Relaxed structures: KScTeS

In KScTeS, a fraction x of the Te atoms was replaced by Se. Every composition used one cell of 8 atoms with 2 of these sites, and the atoms and the lattice relaxed.

KScTeS (C2/m), relaxed in r2SCAN (VASP):
{"group": "C2/m", "cell": {"a": 16.229, "b": 4.063, "c": 6.888, "beta": 91.21}, "sites": [["K", "4i", 0.2178, 0, 0.2414], ["S", "4i", 0.0766, 0.5, 0.1736], ["Sc", "2a", 0, 0, 0], ["Sc", "2d", 0, 0.5, 0.5], ["Te", "4i", 0.1124, 0, 0.6717]]}

KScTeS (C2/m), relaxed in PBEsol (VASP):
{"group": "C2/m", "cell": {"a": 16.137, "b": 4.005, "c": 6.782, "beta": 91.69}, "sites": [["K", "4i", 0.2171, 0, 0.2427], ["S", "4i", 0.0766, 0.5, 0.1744], ["Sc", "2a", 0, 0, 0], ["Sc", "2d", 0, 0.5, 0.5], ["Te", "4i", 0.1126, 0, 0.6741]]}

KScTeS (C2/m), relaxed in WC (SIESTA):
{"group": "C2/m", "cell": {"a": 16.137, "b": 4.004, "c": 6.763, "beta": 91.78}, "sites": [["K", "4i", 0.2168, 0, 0.2421], ["S", "4i", 0.0768, 0.5, 0.1746], ["Sc", "2a", 0, 0, 0], ["Sc", "2d", 0, 0.5, 0.5], ["Te", "4i", 0.113, 0, 0.6748]]}

K2Sc2TeSeS2 (Cm), relaxed in PBEsol (VASP):
{"group": "Cm", "cell": {"a": 15.176, "b": 3.936, "c": 6.803, "beta": 97.8}, "sites": [["K", "2a", 0.0047, 0, 0.9705], ["K", "2a", 0.4851, 0, 0.5189], ["S", "2a", 0.1635, 0.5, 0.8933], ["S", "2a", 0.3399, 0.5, 0.6127], ["Sc", "2a", 0.253, 0, 0.7609], ["Sc", "2a", 0.2565, 0.5, 0.2439], ["Se", "2a", 0.3563, 0, 0.1154], ["Te", "2a", 0.1411, 0, 0.3844]]}

K2Sc2TeSeS2 (Cm), relaxed in WC (SIESTA):
{"group": "Cm", "cell": {"a": 15.176, "b": 3.934, "c": 6.797, "beta": 97.78}, "sites": [["K", "2a", 0.0048, 0, 0.9705], ["K", "2a", 0.4847, 0, 0.5188], ["S", "2a", 0.1635, 0.5, 0.8933], ["S", "2a", 0.34, 0.5, 0.6128], ["Sc", "2a", 0.253, 0, 0.7609], ["Sc", "2a", 0.2565, 0.5, 0.2439], ["Se", "2a", 0.3566, 0, 0.1153], ["Te", "2a", 0.1409, 0, 0.3845]]}

KScSeS (C2/m), relaxed in PBEsol (VASP):
{"group": "C2/m", "cell": {"a": 14.862, "b": 3.867, "c": 6.691, "beta": 98.48}, "sites": [["K", "4i", 0.2457, 0.5, 0.764], ["S", "4i", 0.0925, 0, 0.8634], ["Sc", "2b", 0, 0.5, 0], ["Sc", "2c", 0, 0, 0.5], ["Se", "4i", 0.103, 0.5, 0.3671]]}
